Trigonal Pb3V2Ge4O14 from first principles

The starting structure is that of Pb3Ga2Ge4O14 (P321), with Ga replaced by V.

Method
VASP relaxed the atoms and the lattice in PBE+U, with PBE PAW potentials (O, V_pv, Ge_d, Pb_d), a 520 eV cutoff, Gaussian smearing of 0.05 eV, U = 3.25 eV on V d and 3×3×5 k-points along the computed cell's own vectors. r2SCAN was run once at that geometry, with no U, from the same starting spins. The spins are collinear and spin–orbit coupling is left out, so no moment has an orbital part. An atom's moment is the part within a sphere round it, so the atoms' moments needn't add up to the cell's. In a test, such moments on V to Ni lay typically 0.2 to 0.4 μB from measured ordered moments. In a test, a search of spin orders like the one below ended with antiparallel spins for three in four known antiferromagnets, and with parallel ones for seven in eight ferromagnets.

Computing times, on virtual CPUs of a shared Intel Xeon server
Method | k-points | Work | Runs | Total CPU time
PBE+U (VASP) | 3×3×5 | 1 cell of 23 atoms, relaxed | 3 | 56 min
r2SCAN (VASP) | 3×3×5 | 1 cell of 23 atoms, fixed geometry | 1 | 40 min
A total includes any relaxation, mostly from another method's geometry, and further runs for band edges, spin states, other properties or references, whose cells and meshes can differ.

A machine-learned potential finds that the relaxed structure, once disturbed, distorts and gains about 13 meV per atom or more. The PBE+U formation energy is against the pure elements, each relaxed by the same method but with no U on V. It includes the fitted corrections of Wang et al. (2021) that the Materials Project uses: −0.687 eV for each O and −1.700 eV for each V. In a test on known compounds, such values lay typically 0.05 eV per atom from measured enthalpies, and over 0.18 in one case of ten. It doesn't show whether the crystal is stable against other compounds.

Structure
The crystal is trigonal (P321). Its 23-atom cell in POSCAR format:
Pb3V2Ge4O14
1.0
8.7103 0 0
-4.3551 7.5433 0
0 0 4.9296
O V Ge Pb
14 2 4 3
Direct
0.6667 0.3333 0.8468
0.5607 0.713 0.6725
0.287 0.8477 0.6725
0.7958 0.9148 0.2341
0.119 0.2042 0.2341
0.8477 0.287 0.3275
0.881 0.0852 0.7659
0.4393 0.1523 0.3275
0.713 0.5607 0.3275
0.0852 0.881 0.2341
0.9148 0.7958 0.7659
0.1523 0.4393 0.6725
0.3333 0.6667 0.1532
0.2042 0.119 0.7659
0.6667 0.3333 0.4759
0.3333 0.6667 0.5241
0.2414 0 0.5
0 0 0
0 0.2414 0.5
0.7586 0.7586 0.5
0.583 0 0
0 0.583 0
0.417 0.417 0

Spin moments in μB, in the same order of atoms:
PBE+U: −0.02 0.01 0.01 0.00 0.00 0.01 0.00 0.01 0.01 0.00 0.00 0.01 −0.02 0.00 1.86 1.86 0.01 0.00 0.01 0.01 0.01 0.01 0.01
r2SCAN: −0.02 0.01 0.01 0.00 0.00 0.01 0.00 0.01 0.01 0.00 0.00 0.01 −0.02 0.00 1.79 1.79 0.01 0.00 0.01 0.01 0.01 0.01 0.01

Results
Net spin moment of the 23-atom cell: PBE+U gives 4.00 μB, r2SCAN gives 4.00 μB
Formation energy: PBE+U gives −1.997 eV/atom
Volume: PBE+U gives 14.08 Å³ per atom

In PBE+U the state given has parallel spins, and a gap at the computed k-points. Its spins started with sizes of 3 μB on V. The crystal was first relaxed from a start with parallel spins, and one other pattern of signs was then tried at that geometry. The first state is the one given. The other had antiparallel spins that cancel, and lay within 1 meV per atom of V of it, above or below. So small a difference leaves the true order open. The relaxation kept the symmetry of the atoms and their starting spins. Any distortions of under 0.02 Å were then averaged out.